Relaxed structures: AgCuAl

Films of AgCuAl were cut with (001), (010) or (100) faces. Each has the bulk's composition, and bare surfaces. Indices refer to the conventional cell of the ordered crystal (P21/m). The in-plane lattice was held at the bulk's, and all atoms relaxed.

The (001) surface of AgCuAl (P21/m), 8.2 Å film, relaxed in r2SCAN (VASP):
12
Lattice="4.6895 0 0 0 4.4012 0 0 0 20.0791" pbc="T T F"
Cu 3.082 1.1 6.706
Al 1.726 3.301 6.756
Ag 0.82 1.1 7.841
Ag 3.959 3.301 7.992
Al 3.052 1.1 9.326
Cu 1.674 3.301 9.533
Cu 0.717 1.1 10.546
Al 4.029 3.301 10.753
Ag 3.122 1.1 12.088
Ag 1.571 3.301 12.238
Al 0.666 1.1 13.323
Cu 3.999 3.301 13.373

The (001) surface of AgCuAl (P21/m), 8.2 Å film, relaxed in PBEsol (VASP):
12
Lattice="4.7145 0 0 0 4.4026 0 0 0 20.0791" pbc="T T F"
Cu 3.096 1.101 6.753
Al 1.733 3.302 6.813
Ag 0.809 1.101 7.856
Ag 3.983 3.302 8.017
Al 3.054 1.101 9.323
Cu 1.68 3.302 9.538
Cu 0.725 1.101 10.541
Al 4.064 3.302 10.757
Ag 3.136 1.101 12.062
Ag 1.595 3.302 12.223
Al 0.671 1.101 13.266
Cu 4.022 3.302 13.327

The (100) surface of AgCuAl (P21/m), 8.2 Å film, relaxed in r2SCAN (VASP):
12
Lattice="4.4012 0 0 0 4.8113 0 0 0 19.7992" pbc="T T F"
Ag 1.1 3.162 6.457
Al 3.301 1.678 6.69
Cu 1.1 0.77 7.696
Cu 3.301 4.178 7.884
Al 1.1 3.289 9.072
Ag 3.301 1.78 9.295
Ag 1.1 0.738 10.505
Al 3.301 4.04 10.728
Cu 1.1 3.151 11.915
Cu 3.301 1.748 12.104
Al 1.1 0.84 13.109
Ag 3.301 4.167 13.342

The (100) surface of AgCuAl (P21/m), 8.2 Å film, relaxed in PBEsol (VASP):
12
Lattice="4.4026 0 0 0 4.7358 0 0 0 19.7992" pbc="T T F"
Ag 1.101 3.147 6.459
Al 3.302 1.675 6.689
Cu 1.101 0.778 7.717
Cu 3.302 4.113 7.87
Al 1.101 3.225 9.063
Ag 3.302 1.747 9.296
Ag 1.101 0.731 10.503
Al 3.302 3.99 10.736
Cu 1.101 3.101 11.929
Cu 3.302 1.701 12.082
Al 1.101 0.803 13.11
Ag 3.302 4.067 13.34
